Computed properties of BaAg2GaSn (P4/nmm)

The starting structure is a calculated one from the Open Quantum Materials Database.

How was it computed?
r2SCAN: meta-GGA DFT (our DFT code), gave the structure
PBEsol: plane-wave DFT (our DFT code), relaxed for itself
PET-MAD-S 1.6: machine-learned potential, relaxed for itself
HSEsol: hybrid DFT (our DFT code), at the r2SCAN geometry

Computing times, on virtual CPUs of a shared AMD EPYC server
Method | k-points | One run
r2SCAN (our DFT code) | 7×7×3 | 76 s on 1 CPU
r2SCAN (VASP) | 7×7×3 | not given
PBEsol (our DFT code) | 7×7×3 | 33 s on 1 CPU
mBEEF (VASP) | 7×7×3 | not given
r2SCAN+SOC (our DFT code) | 7×7×3 | 86 s on 2 CPUs
HSEsol (our DFT code) | 7×7×3 | 59 s on 8 CPUs
HSE06 (our DFT code) | 7×7×3 | 50 s on 8 CPUs
PET-MAD-S 1.6 | n/a | under 1 s on 1 CPU
One run is the wall time to compute the 10-atom cell from scratch, at fixed geometry with those k-points, plus any analysis of its bands, orbitals and charges, which differs between methods.

HSEsol tends to make a metal's bands too wide and its moments too large, so a GGA is often nearer to measurement. HSEsol is HSE06's screened hybrid on PBEsol in place of PBE. The density of states is a broadened average over interpolated bands, and can be 20% or more from the value at the Fermi level itself. The k-mesh alone can make changes of about 3% in the density of states, so its trend here is hardly resolved.

Where are the atoms?
The crystal is tetragonal (P4/nmm). Its primitive cell in fractional coordinates:
a, b, c = 4.81, 4.81, 10.875 Å; α, β, γ = 90°, 90°, 90°
Ga 0.5 0 0.8963
Ga 0 0.5 0.1037
Ag 0 0 0
Ag 0.5 0.5 0
Ag 0.5 0 0.6515
Ag 0 0.5 0.3485
Sn 0 0 0.5
Sn 0.5 0.5 0.5
Ba 0.5 0 0.2409
Ba 0 0.5 0.7591

What is known of its stability?
At 0 K, PBEsol finds a vibration that is very soft or unstable.

What does the calculation predict?
Property | r2SCAN | PBEsol | PET-MAD-S 1.6 | HSEsol
Formation energy (eV/atom) | −0.350 | −0.366 | −0.378 | n/a
Bulk modulus (GPa) | n/a | n/a | 53 | n/a
Density of states within 0.4 eV of E_F (states/eV per atom) | 0.46 | 0.52 | n/a | 0.40